Relaxed structures: CrMoCN

Films of CrMoCN with (11-20) faces were cut to different thicknesses. Each has the bulk's composition, and bare surfaces. The in-plane lattice was held at the bulk's, and all atoms relaxed.

CrMoCN (P3m1), relaxed in PBEsol (VASP):
{"group": "P3m1", "cell": {"a": 2.782, "c": 5.399}, "sites": [["C", "1a", 0, 0, 0.2685], ["Cr", "1b", "1/3", "2/3", 0.4985], ["Mo", "1b", "1/3", "2/3", 0.9996], ["N", "1c", "2/3", "1/3", 0.7334]]}

The (11-20) surface of CrMoCN (P3m1), 4.2 Å film, relaxed in PBEsol (VASP):
12
Lattice="5.3991 0 0 0 4.8184 0 0 0 15.7815" pbc="T T F"
Mo 5.393 0.798 6.613
C 3.954 2.274 6.566
N 1.452 4.21 6.55
Cr 2.679 0.795 6.739
N 1.418 1.652 7.891
Cr 2.717 3.147 7.891
Mo 0.009 3.183 7.891
C 3.992 4.775 7.891
Cr 2.679 0.795 9.043
Mo 5.393 0.798 9.168
C 3.954 2.274 9.216
N 1.452 4.21 9.231

The (11-20) surface of CrMoCN (P3m1), 5.6 Å film, relaxed in PBEsol (VASP):
16
Lattice="5.3991 0 0 0 4.8184 0 0 0 17.1722" pbc="T T F"
C 3.937 2.24 6.568
N 1.47 4.196 6.565
Mo 0.002 0.804 6.682
Cr 2.675 0.792 6.867
Cr 2.712 3.203 7.745
Mo 0.008 3.21 7.786
N 1.417 1.653 7.899
C 3.976 4.781 7.904
C 3.976 2.372 9.268
N 1.417 4.062 9.274
Mo 0.008 0.801 9.386
Cr 2.712 0.794 9.427
Cr 2.675 3.201 10.305
Mo 0.002 3.213 10.49
N 1.47 1.787 10.607
C 3.937 4.65 10.604

The (11-20) surface of CrMoCN (P3m1), 7.0 Å film, relaxed in PBEsol (VASP):
20
Lattice="5.3991 0 0 0 4.8184 0 0 0 18.5629" pbc="T T F"
C 3.952 2.247 6.539
Mo 0.008 0.804 6.613
N 1.469 4.177 6.561
Cr 2.683 0.775 6.781
Cr 2.721 3.131 7.714
Mo 0.016 3.231 7.829
N 1.43 1.627 7.855
C 3.962 4.802 7.882
Mo 5.396 0.77 9.281
Cr 2.71 0.946 9.281
C 3.929 2.47 9.281
N 1.374 4.016 9.281
N 1.43 1.627 10.708
Mo 0.016 3.231 10.734
C 3.962 4.802 10.68
Cr 2.721 3.131 10.849
Cr 2.683 0.775 11.782
Mo 0.008 0.804 11.949
C 3.952 2.247 12.024
N 1.469 4.177 12.002

The (11-20) surface of CrMoCN (P3m1), 8.3 Å film, relaxed in PBEsol (VASP):
24
Lattice="5.3991 0 0 0 4.8184 0 0 0 19.9536" pbc="T T F"
C 3.936 2.245 6.543
N 1.467 4.195 6.563
Mo 0.002 0.805 6.65
Cr 2.68 0.789 6.829
Mo 0.003 3.202 7.767
Cr 2.71 3.182 7.761
N 1.423 1.644 7.878
C 3.974 4.784 7.889
Mo 0.003 0.801 9.301
Cr 2.709 0.817 9.336
C 3.956 2.435 9.259
N 1.433 4.012 9.268
Cr 2.709 3.226 10.617
C 3.956 0.026 10.695
N 1.433 1.602 10.686
Mo 0.003 3.211 10.653
C 3.974 2.374 12.065
N 1.423 4.054 12.076
Mo 0.003 0.793 12.187
Cr 2.71 0.773 12.192
Cr 2.68 3.199 13.125
Mo 0.002 3.214 13.304
N 1.467 1.785 13.391
C 3.936 4.654 13.41
